Relaxed structures: AlN

In AlN, one Al atom in 18 was replaced by Ga, Ge or Sn. All runs used one cell of 36 atoms, in which the atoms and the lattice relaxed.

Ge substituting for Al in AlN (P63mc), 1 in 18, spin-polarized, relaxed in PBEsol (VASP):
{"group": "R3m", "cell": {"a": 9.379, "c": 15.063}, "sites": [["Al", "3a", 0, 0, 0.277], ["Al", "3a", 0, 0, 0.6106], ["Al", "9b", 0.1088, 0.5544, 0.4423], ["Al", "9b", 0.1092, 0.5546, 0.78], ["Al", "9b", 0.111, 0.222, 0.4437], ["Al", "18c", 0.0018, 0.3334, 0.2778], ["Ge", "3a", 0, 0, 0.9447], ["N", "3a", 0, 0, 0.0789], ["N", "3a", 0, 0, 0.4046], ["N", "3a", 0, 0, 0.7381], ["N", "9b", 0.1006, 0.5503, 0.5684], ["N", "9b", 0.1099, 0.555, 0.9059], ["N", "9b", 0.1108, 0.5554, 0.2379], ["N", "18c", 0.0011, 0.3336, 0.0708]]}
